Relaxed structures: BiSbAs2O8

In BiSbAs2O8, a fraction x of the As atoms was replaced by P. Every composition used one cell of 12 atoms with 2 of these sites, and the atoms and the lattice relaxed.

BiSbAs2O8 (Pm), relaxed in PBEsol (doubtful):
{"group": "Pm", "cell": {"a": 4.804, "b": 7.155, "c": 5.183, "beta": 97.5}, "sites": [["As", "1a", 0.3029, 0, 0.389], ["As", "1b", 0.7011, 0.5, 0.6105], ["Bi", "1a", 0.8388, 0, 0.8649], ["O", "1a", 0.2383, 0, 0.7062], ["O", "1a", 0.6581, 0, 0.4216], ["O", "1b", 0.3429, 0.5, 0.5484], ["O", "1b", 0.7878, 0.5, 0.2984], ["O", "2c", 0.1589, 0.1823, 0.2049], ["O", "2c", 0.8266, 0.3191, 0.7978], ["Sb", "1b", 0.1589, 0.5, 0.1555]]}
